Relaxed structures: HfTiTe4

In HfTiTe4, one Hf atom in 4 was replaced by Nb, Ta or Bi. All runs used one cell of 24 atoms, in which the atoms and the lattice relaxed.

Nb substituting for Hf in HfTiTe4 (P-3m1), 1 in 4, relaxed in PBE+D3(BJ):
{"group": "P-3m1", "cell": {"a": 7.514, "c": 12.926}, "sites": [["Hf", "3f", 0, 0.5, 0.5], ["Nb", "1b", 0, 0, 0.5], ["Te", "2d", "1/3", "2/3", 0.3569], ["Te", "2d", "1/3", "2/3", 0.868], ["Te", "6i", 0.1645, 0.329, 0.6418], ["Te", "6i", 0.1664, 0.3328, 0.1317], ["Ti", "1a", 0, 0, 0], ["Ti", "3e", 0, 0.5, 0]]}

Ta substituting for Hf in HfTiTe4 (P-3m1), 1 in 4, relaxed in PBE+D3(BJ):
{"group": "P-3m1", "cell": {"a": 7.521, "c": 12.928}, "sites": [["Hf", "3f", 0, 0.5, 0.5], ["Ta", "1b", 0, 0, 0.5], ["Te", "2d", "1/3", "2/3", 0.357], ["Te", "2d", "1/3", "2/3", 0.8681], ["Te", "6i", 0.1641, 0.3282, 0.6413], ["Te", "6i", 0.1665, 0.3329, 0.1316], ["Ti", "1a", 0, 0, 0], ["Ti", "3e", 0, 0.5, 0]]}

Bi substituting for Hf in HfTiTe4 (P-3m1), 1 in 4, relaxed in PBE+D3(BJ):
{"group": "P-3m1", "cell": {"a": 7.744, "c": 12.87}, "sites": [["Bi", "1b", 0, 0, 0.5], ["Hf", "3f", 0, 0.5, 0.5], ["Te", "2d", "1/3", "2/3", 0.3592], ["Te", "2d", "1/3", "2/3", 0.8717], ["Te", "6i", 0.1667, 0.3334, 0.1286], ["Te", "6i", 0.1768, 0.3536, 0.6453], ["Ti", "1a", 0, 0, 0], ["Ti", "3e", 0, 0.5, 0]]}
